Relaxed structures from a DFT study of interstitial H in Ga2O3 (R-3c)

They can include metastable forms and reference structures, such as a clean host or a free molecule. Learned potentials proposed many of the starting structures, and made any amorphous part.

A periodic cell (Ga32HO48, charge +1), relaxed in r2SCAN:
81
Lattice="-4.9855 -8.6352 0 -9.971 0 0 -4.9855 -2.8784 -8.9624" pbc="T T T"
Ga -14.962 -8.62 -8.652
Ga -9.986 -8.627 -8.657
Ga -12.449 -4.31 -8.7
Ga -7.515 -4.334 -8.684
O -16.707 -8.737 -7.853
O -11.702 -2.737 -7.851
O -6.824 -2.74 -7.865
O -14.002 -10.057 -7.833
O -9.008 -10.079 -7.819
O -11.721 -8.763 -7.825
O -9.22 -7.061 -7.834
O -14.209 -7.029 -7.825
O -11.496 -5.745 -7.836
O -6.483 -5.725 -7.828
O -9.232 -4.448 -7.835
O -14.14 -4.351 -7.723
Ga -5.151 -2.807 -7.101
Ga -12.467 -7.181 -7.006
Ga -7.483 -7.169 -7.008
Ga -9.973 -2.881 -7.01
Ga -17.406 -10.015 -6.477
Ga -12.511 -10.048 -6.414
Ga -14.958 -5.751 -6.391
Ga -9.978 -5.762 -6.42
H -13.331 -3.61 -6.449
O -13.293 -2.979 -5.664
O -15.718 -10.204 -5.594
O -10.724 -10.234 -5.616
O -13.24 -8.493 -5.588
O -8.235 -8.521 -5.602
O -15.945 -7.192 -5.592
O -10.958 -7.204 -5.591
O -13.213 -5.873 -5.568
O -8.237 -5.893 -5.597
O -10.72 -4.204 -5.573
O -5.74 -4.154 -5.598
O -8.466 -2.875 -5.591
Ga -14.974 -8.633 -4.758
Ga -9.969 -8.649 -4.786
Ga -7.499 -4.326 -4.769
Ga -12.377 -4.403 -4.627
Ga -12.474 -7.228 -4.172
Ga -7.483 -7.199 -4.173
Ga -9.963 -2.876 -4.173
Ga -5.047 -2.912 -4.15
O -11.479 -8.663 -3.369
O -6.507 -8.643 -3.351
O -9.217 -7.346 -3.36
O -6.727 -5.624 -3.357
O -4.006 -4.314 -3.355
O -4.217 -1.358 -3.416
O -14.209 -7.326 -3.345
O -11.714 -5.674 -3.3
O -9.002 -4.328 -3.346
O -11.692 -3.023 -3.324
O -6.76 -3.013 -3.344
O -9.227 -1.306 -3.35
Ga -9.96 -5.778 -2.518
Ga -4.997 -5.761 -2.523
Ga -7.498 -1.436 -2.532
Ga -2.502 -1.447 -2.537
Ga -9.984 -8.642 -1.953
Ga -14.972 -8.634 -1.937
Ga -12.474 -4.325 -1.886
Ga -7.493 -4.314 -1.934
O -13.227 -8.764 -1.118
O -8.252 -8.779 -1.141
O -10.727 -7.077 -1.113
O -5.758 -7.074 -1.099
O -13.465 -5.761 -1.103
O -8.471 -5.748 -1.109
O -10.735 -4.46 -1.101
O -5.755 -4.449 -1.115
O -3.263 -2.752 -1.11
O -8.257 -2.741 -1.092
O -5.969 -1.451 -1.135
O -10.947 -1.437 -1.085
Ga -12.464 -7.196 -0.313
Ga -7.511 -7.195 -0.309
Ga -9.99 -2.896 -0.291
Ga -5.004 -2.885 -0.282

A periodic cell (Ga32HO48, charge -1), relaxed in r2SCAN:
81
Lattice="-4.9855 -8.6352 0 -9.971 0 0 -4.9855 -2.8784 -8.9624" pbc="T T T"
Ga -14.954 -8.612 -8.676
Ga -9.959 -8.614 -8.678
Ga -7.469 -4.303 -8.676
Ga -12.458 -4.297 -8.408
O -11.406 -5.875 -7.891
O -14.349 -4.42 -7.892
O -11.617 -2.597 -7.887
O -13.963 -10.043 -7.839
O -8.983 -10.047 -7.845
O -11.692 -8.754 -7.84
O -16.683 -8.71 -7.848
O -14.201 -7.05 -7.843
O -9.181 -7.067 -7.849
O -6.522 -5.752 -7.847
O -9.198 -4.432 -7.844
O -6.728 -2.728 -7.838
Ga -12.47 -7.204 -6.994
Ga -7.473 -7.176 -7.011
Ga -9.933 -2.86 -6.996
Ga -4.994 -2.836 -6.995
H -12.458 -4.302 -6.719
Ga -12.456 -10.056 -6.423
Ga -17.426 -10.03 -6.438
Ga -9.949 -5.766 -6.44
Ga -14.979 -5.738 -6.44
O -15.696 -10.181 -5.587
O -10.746 -10.167 -5.586
O -13.216 -8.523 -5.585
O -8.233 -8.478 -5.594
O -15.936 -7.187 -5.592
O -10.944 -7.188 -5.587
O -8.215 -5.868 -5.593
O -5.743 -4.167 -5.587
O -8.422 -2.845 -5.586
O -13.294 -6.001 -5.546
O -10.569 -4.179 -5.545
O -13.506 -2.723 -5.544
Ga -12.456 -4.302 -5.027
Ga -14.944 -8.617 -4.754
Ga -9.966 -8.619 -4.754
Ga -7.472 -4.293 -4.755
Ga -12.461 -7.185 -4.159
Ga -7.471 -7.175 -4.186
Ga -9.956 -2.86 -4.161
Ga -4.981 -2.849 -4.161
O -6.494 -8.612 -3.357
O -9.203 -7.301 -3.358
O -11.687 -5.597 -3.405
O -6.714 -5.61 -3.356
O -3.993 -4.314 -3.409
O -11.713 -2.981 -3.402
O -11.489 -8.617 -3.322
O -14.195 -7.332 -3.324
O -8.958 -4.288 -3.326
O -6.706 -2.975 -3.323
O -9.2 -1.302 -3.321
O -4.242 -1.272 -3.323
Ga -4.969 -5.736 -2.552
Ga -9.967 -5.732 -2.55
Ga -2.485 -1.426 -2.55
Ga -7.47 -1.421 -2.431
Ga -12.454 -4.3 -2.038
Ga -14.942 -8.623 -1.917
Ga -9.97 -8.618 -1.917
Ga -7.469 -4.29 -1.919
O -13.223 -8.76 -1.063
O -8.226 -8.743 -1.111
O -5.738 -7.053 -1.112
O -10.715 -7.022 -1.145
O -13.421 -5.74 -1.148
O -8.446 -5.739 -1.112
O -10.725 -4.418 -1.147
O -5.712 -4.448 -1.147
O -8.213 -2.737 -1.064
O -3.248 -2.745 -1.147
O -10.97 -1.43 -1.145
O -5.96 -1.405 -1.064
Ga -12.448 -7.171 -0.31
Ga -7.47 -7.177 -0.282
Ga -9.974 -2.858 -0.311
Ga -4.974 -2.869 -0.313

A periodic cell (Ga32HO48, atomic moments summing to 0.7 μB), relaxed in r2SCAN:
81
Lattice="-4.9855 -8.6352 0 -9.971 0 0 -4.9855 -2.8784 -8.9624" pbc="T T T"
Ga -14.946 -8.614 -8.663
Ga -9.964 -8.617 -8.662
Ga -12.458 -4.299 -8.655
Ga -7.471 -4.295 -8.661
O -11.461 -5.782 -7.863
O -14.241 -4.417 -7.864
O -11.671 -2.694 -7.863
O -13.966 -10.052 -7.838
O -8.978 -10.056 -7.839
O -16.682 -8.736 -7.841
O -11.698 -8.748 -7.837
O -9.201 -7.052 -7.84
O -14.194 -7.041 -7.839
O -6.498 -5.74 -7.841
O -9.209 -4.43 -7.838
O -6.719 -2.727 -7.836
Ga -12.463 -7.189 -7.006
Ga -7.47 -7.177 -7.014
Ga -9.951 -2.859 -7.007
Ga -4.985 -2.846 -7.004
H -12.462 -4.298 -6.716
Ga -12.457 -10.056 -6.419
Ga -17.436 -10.044 -6.427
Ga -9.956 -5.752 -6.426
Ga -14.963 -5.74 -6.427
O -15.704 -10.191 -5.594
O -10.726 -10.181 -5.591
O -13.214 -8.496 -5.592
O -8.229 -8.484 -5.596
O -15.931 -7.182 -5.595
O -10.948 -7.177 -5.593
O -13.241 -5.903 -5.569
O -8.221 -5.869 -5.596
O -10.673 -4.18 -5.569
O -5.73 -4.168 -5.594
O -8.443 -2.857 -5.593
O -13.451 -2.815 -5.567
Ga -14.949 -8.617 -4.772
Ga -9.961 -8.615 -4.77
Ga -12.454 -4.297 -4.776
Ga -7.468 -4.299 -4.772
Ga -12.457 -7.187 -4.166
Ga -7.469 -7.176 -4.18
Ga -9.953 -2.856 -4.168
Ga -4.986 -2.855 -4.166
O -11.475 -8.621 -3.351
O -6.49 -8.618 -3.358
O -9.205 -7.306 -3.357
O -11.702 -5.608 -3.36
O -6.713 -5.607 -3.356
O -3.996 -4.298 -3.361
O -11.697 -2.989 -3.36
O -6.717 -2.987 -3.35
O -9.205 -1.289 -3.351
O -14.194 -7.313 -3.347
O -8.975 -4.297 -3.347
O -4.227 -1.286 -3.346
Ga -9.962 -5.738 -2.538
Ga -4.976 -5.74 -2.536
Ga -7.47 -1.422 -2.522
Ga -2.485 -1.42 -2.536
Ga -14.95 -8.618 -1.935
Ga -9.964 -8.617 -1.933
Ga -12.458 -4.299 -1.945
Ga -7.469 -4.301 -1.934
O -13.21 -8.746 -1.109
O -8.227 -8.746 -1.114
O -5.734 -7.05 -1.114
O -10.717 -7.042 -1.125
O -13.437 -5.735 -1.118
O -8.45 -5.738 -1.114
O -10.721 -4.432 -1.12
O -5.728 -4.434 -1.124
O -8.229 -2.732 -1.11
O -3.238 -2.732 -1.119
O -10.952 -1.422 -1.124
O -5.959 -1.423 -1.108
Ga -12.453 -7.167 -0.303
Ga -7.469 -7.176 -0.291
Ga -9.974 -2.862 -0.304
Ga -4.969 -2.865 -0.301

A periodic cell (Ga32HO48, charge +1), relaxed in r2SCAN:
81
Lattice="-4.9855 -8.6352 0 -9.971 0 0 -4.9855 -2.8784 -8.9624" pbc="T T T"
Ga -14.953 -8.614 -8.659
Ga -9.978 -8.628 -8.662
Ga -12.441 -4.315 -8.72
Ga -7.507 -4.326 -8.688
O -16.701 -8.731 -7.86
O -11.7 -2.742 -7.86
O -6.801 -2.738 -7.866
O -13.993 -10.056 -7.84
O -8.997 -10.077 -7.827
O -11.711 -8.762 -7.831
O -9.215 -7.059 -7.842
O -14.199 -7.032 -7.827
O -11.488 -5.744 -7.844
O -6.482 -5.721 -7.831
O -14.152 -4.37 -7.772
O -9.225 -4.445 -7.842
Ga -5.121 -2.821 -7.09
Ga -12.458 -7.182 -7.012
Ga -7.477 -7.16 -7.014
Ga -9.967 -2.878 -7.018
Ga -17.394 -9.992 -6.483
H -13.195 -3.563 -6.495
Ga -12.496 -10.05 -6.425
Ga -9.973 -5.755 -6.426
Ga -14.945 -5.748 -6.397
O -13.271 -2.968 -5.7
O -15.707 -10.199 -5.606
O -10.712 -10.234 -5.616
O -13.226 -8.493 -5.594
O -8.229 -8.51 -5.608
O -15.937 -7.188 -5.599
O -10.949 -7.2 -5.598
O -13.204 -5.869 -5.577
O -8.233 -5.889 -5.604
O -10.72 -4.199 -5.58
O -5.727 -4.153 -5.601
O -8.458 -2.873 -5.599
Ga -14.964 -8.628 -4.769
Ga -9.962 -8.645 -4.791
Ga -7.493 -4.325 -4.779
Ga -12.381 -4.396 -4.63
Ga -12.461 -7.225 -4.178
Ga -7.476 -7.196 -4.179
Ga -9.957 -2.876 -4.181
Ga -5.055 -2.907 -4.144
O -11.469 -8.661 -3.375
O -6.5 -8.639 -3.362
O -14.2 -7.321 -3.355
O -9.211 -7.343 -3.364
O -6.72 -5.62 -3.365
O -8.996 -4.329 -3.356
O -4.001 -4.305 -3.365
O -6.761 -3.011 -3.352
O -4.206 -1.359 -3.427
O -9.223 -1.303 -3.361
O -11.709 -5.669 -3.304
O -11.688 -3.021 -3.335
Ga -9.955 -5.773 -2.522
Ga -4.988 -5.758 -2.53
Ga -7.495 -1.433 -2.543
Ga -2.492 -1.445 -2.542
Ga -9.977 -8.636 -1.957
Ga -14.968 -8.63 -1.946
Ga -12.459 -4.32 -1.885
Ga -7.489 -4.314 -1.94
O -13.22 -8.762 -1.131
O -8.245 -8.775 -1.147
O -10.722 -7.072 -1.117
O -5.751 -7.069 -1.109
O -13.457 -5.756 -1.11
O -8.463 -5.749 -1.115
O -10.721 -4.449 -1.102
O -5.747 -4.447 -1.125
O -8.248 -2.74 -1.106
O -3.256 -2.75 -1.115
O -5.96 -1.451 -1.146
O -10.946 -1.434 -1.101
Ga -12.46 -7.196 -0.32
Ga -7.5 -7.194 -0.311
Ga -9.977 -2.876 -0.282
Ga -4.996 -2.885 -0.29

A periodic cell (Ga32HO48, charge +1), relaxed in r2SCAN:
81
Lattice="-4.9855 -8.6352 0 -9.971 0 0 -4.9855 -2.8784 -8.9624" pbc="T T T"
Ga -14.95 -8.623 -8.699
Ga -9.974 -8.635 -8.689
Ga -12.463 -4.312 -8.679
Ga -7.506 -4.327 -8.673
O -13.99 -10.06 -7.861
O -11.705 -8.772 -7.854
O -16.701 -8.725 -7.907
O -9.218 -7.068 -7.862
O -14.206 -7.049 -7.865
O -11.491 -5.756 -7.853
O -6.489 -5.734 -7.85
O -9.23 -4.451 -7.852
O -11.702 -2.731 -7.873
O -6.78 -2.743 -7.866
O -8.993 -10.096 -7.845
O -14.177 -4.398 -7.797
Ga -5.08 -2.859 -7.098
Ga -12.466 -7.203 -7.043
Ga -7.48 -7.169 -7.037
Ga -9.965 -2.876 -7.037
Ga -17.394 -9.997 -6.57
Ga -12.48 -10.068 -6.437
Ga -14.957 -5.754 -6.441
Ga -9.971 -5.771 -6.447
O -15.714 -10.197 -5.637
O -10.701 -10.238 -5.63
O -13.225 -8.514 -5.615
O -8.226 -8.517 -5.637
O -15.937 -7.194 -5.623
O -10.953 -7.209 -5.616
O -13.226 -5.919 -5.621
O -8.23 -5.889 -5.625
O -10.724 -4.206 -5.606
O -5.706 -4.156 -5.616
O -8.46 -2.883 -5.619
O -13.247 -2.798 -5.451
Ga -14.965 -8.637 -4.793
Ga -9.957 -8.646 -4.806
Ga -12.406 -4.47 -4.756
Ga -7.487 -4.326 -4.795
H -12.812 -2.396 -4.647
Ga -12.465 -7.251 -4.199
Ga -7.475 -7.199 -4.208
Ga -9.966 -2.877 -4.205
Ga -5.056 -2.901 -4.152
O -11.476 -8.671 -3.385
O -6.506 -8.638 -3.373
O -14.202 -7.33 -3.375
O -9.212 -7.342 -3.388
O -11.716 -5.663 -3.357
O -6.724 -5.621 -3.388
O -9.004 -4.324 -3.38
O -3.999 -4.324 -3.394
O -11.72 -2.976 -3.382
O -6.763 -3.011 -3.367
O -9.228 -1.309 -3.375
O -4.217 -1.34 -3.387
Ga -9.962 -5.77 -2.557
Ga -4.994 -5.763 -2.555
Ga -7.502 -1.44 -2.537
Ga -2.49 -1.412 -2.486
Ga -14.966 -8.629 -1.965
Ga -9.98 -8.645 -1.969
Ga -7.493 -4.315 -1.956
Ga -12.476 -4.316 -1.944
O -10.723 -7.069 -1.153
O -10.733 -4.44 -1.154
O -13.228 -8.767 -1.14
O -8.251 -8.768 -1.131
O -5.752 -7.069 -1.129
O -13.46 -5.76 -1.14
O -8.465 -5.755 -1.142
O -5.748 -4.448 -1.146
O -3.257 -2.752 -1.126
O -8.248 -2.744 -1.119
O -10.951 -1.426 -1.11
O -5.974 -1.444 -1.138
Ga -12.459 -7.197 -0.369
Ga -7.495 -7.19 -0.315
Ga -9.98 -2.88 -0.312
Ga -5.003 -2.882 -0.308

A periodic cell (Ga76HO114, charge +1), relaxed in r2SCAN:
191
Lattice="7.4783 10.0743 4.4812 12.4638 -1.4392 -4.4812 -4.9855 11.5135 -4.4812" pbc="T T T"
O 5.653 10.204 -7.872
O 8.453 11.51 -7.832
O 8.297 8.601 -7.743
Ga 7.327 10.147 -7.113
H 9.133 9.353 -6.454
Ga 10.032 11.572 -6.49
Ga 7.487 7.202 -6.412
Ga 4.944 11.53 -6.426
O 9.161 9.977 -5.673
O 9.211 4.453 -5.613
O 6.504 5.765 -5.606
O 11.483 5.759 -5.598
O 4.235 7.067 -5.614
O 9.229 7.082 -5.582
O 11.728 8.748 -5.584
O 1.74 8.761 -5.607
O 6.738 8.798 -5.607
O 4.004 10.074 -5.608
O 1.737 11.382 -5.605
O 6.736 11.353 -5.627
O 11.719 11.384 -5.61
O 4.224 13.085 -5.599
O 9.221 13.061 -5.617
O 6.501 14.375 -5.605
O 11.482 14.385 -5.613
O 9.214 15.685 -5.604
Ga 7.475 4.316 -4.78
Ga 12.468 4.315 -4.782
Ga 0.007 8.631 -4.782
Ga 4.973 8.63 -4.782
Ga 7.487 12.939 -4.791
Ga 2.486 12.952 -4.775
Ga 12.473 12.956 -4.78
Ga 9.965 17.256 -4.781
Ga 10.07 8.547 -4.639
Ga 12.458 1.445 -4.198
Ga 9.968 5.721 -4.185
Ga 4.986 5.755 -4.191
Ga 7.425 10.035 -4.154
Ga -2.469 10.079 -4.232
Ga 2.49 10.073 -4.19
Ga 12.489 10.078 -4.187
Ga 4.99 14.385 -4.186
Ga 9.979 14.383 -4.19
Ga 12.435 18.686 -4.216
O 8.44 0.008 -3.368
O 10.724 1.298 -3.36
O 8.237 3.009 -3.367
O 13.22 3.002 -3.367
O 5.968 4.318 -3.367
O 10.956 4.302 -3.365
O 3.25 5.628 -3.369
O 8.236 5.624 -3.362
O 13.224 5.618 -3.359
O 0.756 7.326 -3.364
O 5.749 7.33 -3.374
O -1.514 8.647 -3.364
O 3.471 8.631 -3.368
O 8.472 8.636 -3.364
O 13.446 8.628 -3.359
O 0.757 9.942 -3.364
O 5.715 9.941 -3.36
O 3.245 11.642 -3.364
O 8.255 11.592 -3.422
O 13.226 11.649 -3.367
O -1.718 11.653 -3.383
O 5.977 12.931 -3.377
O 10.955 12.943 -3.369
O 0.979 12.956 -3.363
O 8.238 14.241 -3.369
O -1.738 14.277 -3.389
O 3.254 14.26 -3.362
O 13.226 14.269 -3.365
O 5.742 15.951 -3.358
O 10.735 15.956 -3.37
O 15.715 15.996 -3.363
O 8.46 17.258 -3.362
O 13.466 17.294 -3.36
O 10.719 18.573 -3.369
O 10.732 7.278 -3.31
O 10.753 9.924 -3.341
Ga 4.985 2.881 -2.547
Ga 9.97 2.876 -2.535
Ga 14.955 2.894 -2.548
Ga -2.483 7.205 -2.537
Ga 2.495 7.191 -2.54
Ga 7.48 7.188 -2.532
Ga 12.487 7.182 -2.515
Ga 0.017 11.508 -2.537
Ga 4.974 11.515 -2.531
Ga 9.978 11.505 -2.539
Ga 14.96 11.517 -2.54
Ga 2.496 15.826 -2.537
Ga 7.48 15.82 -2.538
Ga 12.47 15.835 -2.54
Ga 9.966 20.145 -2.544
Ga 4.99 0 -1.956
Ga 2.494 4.319 -1.955
Ga 0.011 8.63 -1.951
Ga 14.953 8.634 -1.952
Ga 7.474 12.95 -1.956
Ga 17.45 12.958 -1.956
Ga 0 17.263 -1.958
Ga 9.97 17.264 -1.953
Ga 7.481 4.314 -1.949
Ga 12.46 4.307 -1.948
Ga 4.981 8.627 -1.945
Ga 9.978 8.63 -1.887
Ga 2.495 12.956 -1.949
Ga 12.463 12.953 -1.95
Ga 4.988 17.27 -1.942
O 4.233 1.569 -1.133
O 1.507 2.877 -1.126
O 6.499 2.877 -1.127
O -0.757 4.187 -1.126
O 4.231 4.186 -1.13
O 9.218 4.184 -1.123
O 1.738 5.883 -1.126
O 6.724 5.884 -1.123
O 11.715 5.873 -1.109
O 16.691 5.878 -1.129
O 4.007 7.191 -1.125
O 8.989 7.189 -1.112
O 13.98 7.189 -1.118
O 1.743 8.501 -1.125
O 6.725 8.502 -1.129
O 11.716 8.495 -1.107
O 16.689 8.5 -1.138
O 4.232 10.202 -1.121
O 9.212 10.204 -1.122
O 14.201 10.204 -1.128
O 1.519 11.512 -1.124
O 6.503 11.509 -1.135
O 11.482 11.51 -1.127
O 16.465 11.523 -1.127
O 4.233 12.825 -1.126
O 9.211 12.814 -1.141
O 14.198 12.826 -1.126
O 1.742 14.521 -1.123
O 6.722 14.519 -1.128
O 11.708 14.521 -1.127
O 4.004 15.838 -1.115
O 8.99 15.826 -1.127
O 1.731 17.133 -1.12
O 6.723 17.141 -1.121
O 4.218 18.848 -1.108
O 6.5 20.144 -1.133
Ga 2.5 1.444 -0.333
Ga 9.974 5.745 -0.29
Ga 4.987 5.754 -0.303
Ga 2.497 10.068 -0.297
Ga 7.474 10.073 -0.299
Ga 12.469 10.074 -0.3
Ga 17.426 10.082 -0.318
Ga 4.989 14.395 -0.3
Ga 9.97 14.387 -0.304
Ga 2.482 18.688 -0.307
Ga 4.997 2.882 0.28
Ga 2.493 7.196 0.289
Ga 7.478 7.189 0.296
Ga 12.466 7.187 0.307
Ga 4.984 11.514 0.291
Ga 9.971 11.515 0.289
Ga 14.946 11.52 0.289
Ga 2.5 15.835 0.297
Ga 7.479 15.832 0.291
O 5.745 4.447 1.114
O 3.477 5.758 1.113
O 8.462 5.755 1.127
O 5.745 7.067 1.12
O 10.724 7.061 1.125
O 3.249 8.761 1.115
O 8.232 8.764 1.117
O 13.217 8.764 1.119
O 5.969 10.074 1.117
O 10.949 10.074 1.113
O 3.248 11.386 1.115
O 8.233 11.382 1.115
O 13.214 11.385 1.113
O 5.741 13.082 1.114
O 10.724 13.083 1.111
O 3.476 14.398 1.117
O 8.459 14.39 1.112
O 5.742 15.707 1.118
Ga 4.985 8.634 1.933
Ga 9.97 8.635 1.928
Ga 7.476 12.952 1.936
Ga 7.477 10.075 2.525
O 6.513 8.637 3.38
O 9.215 9.946 3.355
O 6.718 11.636 3.365

A periodic cell (Ga76HO114, charge +1), relaxed in r2SCAN:
191
Lattice="7.4783 10.0743 4.4812 12.4638 -1.4392 -4.4812 -4.9855 11.5135 -4.4812" pbc="T T T"
O 5.663 10.204 -7.867
O 8.282 8.582 -7.776
O 8.455 11.509 -7.831
Ga 7.343 10.132 -7.101
H 9.23 9.385 -6.483
Ga 10.035 11.591 -6.489
Ga 7.489 7.2 -6.412
Ga 4.951 11.527 -6.426
O 9.17 9.984 -5.695
O 9.211 4.454 -5.61
O 6.503 5.765 -5.604
O 11.482 5.759 -5.597
O 4.234 7.066 -5.612
O 9.228 7.085 -5.583
O 1.741 8.761 -5.605
O 6.743 8.798 -5.604
O 11.722 8.75 -5.584
O 4.006 10.073 -5.606
O 1.737 11.382 -5.604
O 6.741 11.352 -5.621
O 11.72 11.388 -5.612
O 4.226 13.083 -5.598
O 9.219 13.069 -5.615
O 6.501 14.376 -5.604
O 11.482 14.388 -5.611
O 9.213 15.689 -5.602
Ga 7.474 4.316 -4.78
Ga 12.467 4.315 -4.781
Ga 0.008 8.63 -4.781
Ga 4.971 8.629 -4.782
Ga 7.486 12.941 -4.789
Ga 2.487 12.952 -4.775
Ga 12.474 12.958 -4.778
Ga 9.967 17.259 -4.78
Ga 10.063 8.55 -4.636
Ga 12.459 1.444 -4.196
Ga 9.968 5.722 -4.185
Ga 4.985 5.755 -4.19
Ga -2.468 10.073 -4.24
Ga 2.49 10.073 -4.189
Ga 12.488 10.079 -4.188
Ga 4.989 14.386 -4.186
Ga 9.978 14.386 -4.188
Ga 12.437 18.69 -4.213
Ga 7.412 10.04 -4.145
O 8.443 0.008 -3.366
O 10.725 1.298 -3.357
O 8.236 3.009 -3.366
O 13.22 3.003 -3.365
O 5.968 4.319 -3.366
O 10.955 4.303 -3.364
O 3.25 5.627 -3.368
O 8.235 5.627 -3.362
O 13.223 5.62 -3.359
O 0.755 7.326 -3.363
O 5.749 7.331 -3.374
O -1.514 8.646 -3.364
O 3.469 8.63 -3.366
O 8.469 8.642 -3.368
O 13.444 8.629 -3.359
O 0.756 9.943 -3.363
O 5.707 9.942 -3.357
O -1.722 11.649 -3.382
O 3.243 11.643 -3.362
O 8.256 11.591 -3.423
O 13.224 11.649 -3.366
O 5.976 12.932 -3.375
O 10.954 12.944 -3.369
O 0.978 12.956 -3.363
O 8.237 14.242 -3.367
O -1.738 14.282 -3.388
O 3.253 14.26 -3.361
O 13.226 14.27 -3.364
O 5.742 15.951 -3.359
O 10.734 15.957 -3.368
O 15.716 15.992 -3.359
O 8.46 17.259 -3.362
O 13.462 17.294 -3.356
O 10.72 18.574 -3.367
O 10.73 7.28 -3.309
O 10.751 9.926 -3.342
Ga 4.984 2.881 -2.545
Ga 9.97 2.875 -2.535
Ga 14.955 2.902 -2.547
Ga -2.483 7.204 -2.537
Ga 2.493 7.192 -2.539
Ga 7.479 7.189 -2.532
Ga 12.486 7.184 -2.515
Ga 0.015 11.509 -2.537
Ga 4.97 11.518 -2.528
Ga 9.977 11.507 -2.538
Ga 14.959 11.518 -2.539
Ga 2.497 15.828 -2.535
Ga 7.479 15.822 -2.537
Ga 12.469 15.835 -2.539
Ga 9.966 20.146 -2.543
Ga 4.99 0.001 -1.955
Ga 2.494 4.319 -1.954
Ga 0.009 8.632 -1.95
Ga 14.953 8.636 -1.951
Ga 7.473 12.952 -1.954
Ga 17.45 12.958 -1.954
Ga 0.004 17.266 -1.953
Ga 9.97 17.264 -1.952
Ga 7.481 4.315 -1.948
Ga 12.459 4.309 -1.947
Ga 4.978 8.628 -1.944
Ga 9.978 8.632 -1.885
Ga 2.492 12.958 -1.948
Ga 12.463 12.954 -1.949
Ga 4.988 17.27 -1.943
O 4.232 1.569 -1.13
O 1.507 2.877 -1.125
O 6.499 2.877 -1.126
O -0.758 4.187 -1.125
O 4.231 4.187 -1.129
O 9.218 4.184 -1.123
O 1.737 5.884 -1.124
O 6.724 5.885 -1.123
O 11.714 5.875 -1.11
O 16.691 5.88 -1.127
O 4.006 7.192 -1.125
O 8.987 7.191 -1.114
O 13.98 7.191 -1.117
O 1.741 8.502 -1.124
O 6.724 8.504 -1.131
O 11.716 8.497 -1.107
O 16.689 8.501 -1.135
O 4.23 10.203 -1.12
O 9.211 10.205 -1.122
O 14.201 10.205 -1.127
O 1.517 11.513 -1.123
O 6.502 11.51 -1.136
O 11.482 11.51 -1.126
O 16.465 11.523 -1.125
O 4.231 12.825 -1.124
O 9.21 12.815 -1.14
O 14.198 12.826 -1.125
O 1.741 14.524 -1.122
O 6.721 14.52 -1.127
O 11.707 14.521 -1.126
O 4.005 15.838 -1.115
O 8.99 15.826 -1.126
O 1.736 17.14 -1.117
O 6.723 17.141 -1.121
O 4.221 18.848 -1.114
O 6.502 20.143 -1.135
Ga 2.498 1.441 -0.331
Ga 9.974 5.746 -0.291
Ga 4.986 5.755 -0.301
Ga 2.496 10.069 -0.295
Ga 7.473 10.074 -0.299
Ga 12.47 10.075 -0.299
Ga 17.428 10.082 -0.315
Ga 4.987 14.396 -0.299
Ga 9.969 14.388 -0.303
Ga 2.487 18.702 -0.298
Ga 4.998 2.884 0.281
Ga 2.492 7.198 0.29
Ga 7.477 7.189 0.297
Ga 12.467 7.188 0.307
Ga 4.982 11.515 0.293
Ga 9.97 11.516 0.29
Ga 14.947 11.519 0.29
Ga 2.5 15.839 0.297
Ga 7.478 15.832 0.292
O 5.746 4.449 1.116
O 3.478 5.762 1.114
O 8.462 5.755 1.124
O 5.744 7.068 1.12
O 10.725 7.061 1.121
O 3.248 8.763 1.117
O 8.231 8.765 1.114
O 13.218 8.765 1.119
O 5.968 10.075 1.116
O 10.95 10.075 1.112
O 3.247 11.387 1.116
O 8.232 11.383 1.115
O 13.215 11.385 1.115
O 5.74 13.082 1.115
O 10.724 13.083 1.112
O 3.475 14.4 1.118
O 8.459 14.39 1.113
O 5.742 15.707 1.12
Ga 4.985 8.636 1.935
Ga 9.97 8.635 1.924
Ga 7.476 12.952 1.938
Ga 7.476 10.075 2.525
O 6.508 8.639 3.375
O 9.216 9.946 3.351
O 6.718 11.638 3.365
